Relaxed structures: YMnAu4

Films of YMnAu4 with (110) faces were cut to different thicknesses. Each has the bulk's composition, and bare surfaces. The in-plane lattice was held at the bulk's, and all atoms relaxed.

YMnAu4 (P4/mmm), spin-polarized, relaxed in PBEsol:
{"group": "P4/mmm", "cell": {"a": 3.523, "c": 8.79}, "sites": [["Au", "2g", 0, 0, 0.3458], ["Au", "2h", 0.5, 0.5, 0.1836], ["Mn", "1d", 0.5, 0.5, 0.5], ["Y", "1a", 0, 0, 0]]}

The (110) surface of YMnAu4 (P4/mmm), 5.0 Å film, spin-polarized, relaxed in r2SCAN:
12
Lattice="8.8743 0 0 0 5.0606 0 0 0 15.4969" pbc="T T F"
Y 0 2.53 6.396
Au 3.064 2.53 6.399
Au 5.81 2.53 6.399
Au 1.564 0 6.568
Mn 4.437 0 6.62
Au 7.311 0 6.568
Au 1.564 2.53 8.929
Mn 4.437 2.53 8.877
Au 7.311 2.53 8.929
Y 0 0 9.1
Au 3.064 0 9.097
Au 5.81 0 9.097

The (110) surface of YMnAu4 (P4/mmm), 5.0 Å film, spin-polarized, relaxed in PBEsol:
12
Lattice="8.7903 0 0 0 4.983 0 0 0 15.4969" pbc="T T F"
Y 0 2.491 6.375
Au 3.037 2.491 6.443
Au 5.754 2.491 6.443
Au 1.545 0 6.613
Au 7.245 0 6.613
Mn 4.395 0 6.657
Mn 4.395 2.491 8.84
Au 1.545 2.491 8.884
Au 7.245 2.491 8.884
Y 0 0 9.122
Au 3.037 0 9.054
Au 5.754 0 9.054

The (110) surface of YMnAu4 (P4/mmm), 7.5 Å film, spin-polarized, relaxed in r2SCAN:
18
Lattice="8.8743 0 0 0 5.0606 0 0 0 17.9938" pbc="T T F"
Y 0 2.53 6.315
Au 1.576 0 6.473
Au 7.298 0 6.473
Au 3.054 2.53 6.533
Au 5.82 2.53 6.533
Mn 4.437 0 6.593
Y 0 0 8.997
Au 3.059 0 8.997
Au 5.815 0 8.997
Au 1.5 2.53 8.997
Mn 4.437 2.53 8.997
Au 7.375 2.53 8.997
Mn 4.437 0 11.4
Au 1.576 0 11.52
Au 7.298 0 11.52
Au 3.054 2.53 11.46
Au 5.82 2.53 11.46
Y 0 2.53 11.679

The (110) surface of YMnAu4 (P4/mmm), 7.5 Å film, spin-polarized, relaxed in PBEsol:
18
Lattice="8.7903 0 0 0 4.983 0 0 0 17.9938" pbc="T T F"
Y 0 2.491 6.306
Au 1.579 0 6.513
Au 7.211 0 6.513
Au 3.027 2.491 6.61
Au 5.763 2.491 6.61
Mn 4.395 0 6.656
Y 0 0 8.997
Au 3.024 0 8.997
Au 5.766 0 8.997
Au 1.476 2.491 8.997
Mn 4.395 2.491 8.997
Au 7.314 2.491 8.997
Mn 4.395 0 11.338
Au 3.027 2.491 11.384
Au 5.763 2.491 11.384
Au 1.579 0 11.48
Au 7.211 0 11.48
Y 0 2.491 11.688

The (110) surface of YMnAu4 (P4/mmm), 10.0 Å film, spin-polarized, relaxed in r2SCAN:
24
Lattice="8.8743 0 0 0 5.0606 0 0 0 20.4906" pbc="T T F"
Y 0 2.53 6.244
Au 1.61 0 6.474
Au 7.265 0 6.474
Au 3.062 2.53 6.476
Au 5.813 2.53 6.476
Mn 4.437 0 6.687
Y 0 0 8.944
Au 1.514 2.53 8.905
Au 7.36 2.53 8.905
Mn 4.437 2.53 8.952
Au 3.053 0 9.12
Au 5.821 0 9.12
Au 3.053 2.53 11.37
Au 5.821 2.53 11.37
Mn 4.437 0 11.538
Y 0 2.53 11.546
Au 1.514 0 11.586
Au 7.36 0 11.586
Mn 4.437 2.53 13.804
Au 3.062 0 14.015
Au 5.813 0 14.015
Au 1.61 2.53 14.016
Au 7.265 2.53 14.016
Y 0 0 14.247

The (110) surface of YMnAu4 (P4/mmm), 10.0 Å film, spin-polarized, relaxed in PBEsol:
24
Lattice="8.7903 0 0 0 4.983 0 0 0 20.4906" pbc="T T F"
Y 0 2.491 6.254
Au 1.618 0 6.534
Au 7.173 0 6.534
Au 3.037 2.491 6.574
Au 5.754 2.491 6.574
Mn 4.395 0 6.765
Y 0 0 8.945
Au 1.508 2.491 8.926
Au 7.283 2.491 8.926
Mn 4.395 2.491 8.987
Au 3.02 0 9.136
Au 5.77 0 9.136
Au 3.02 2.491 11.355
Au 5.77 2.491 11.355
Mn 4.395 0 11.504
Y 0 2.491 11.545
Au 1.508 0 11.565
Au 7.283 0 11.565
Mn 4.395 2.491 13.725
Au 3.037 0 13.917
Au 5.754 0 13.917
Au 1.618 2.491 13.957
Au 7.173 2.491 13.957
Y 0 0 14.236
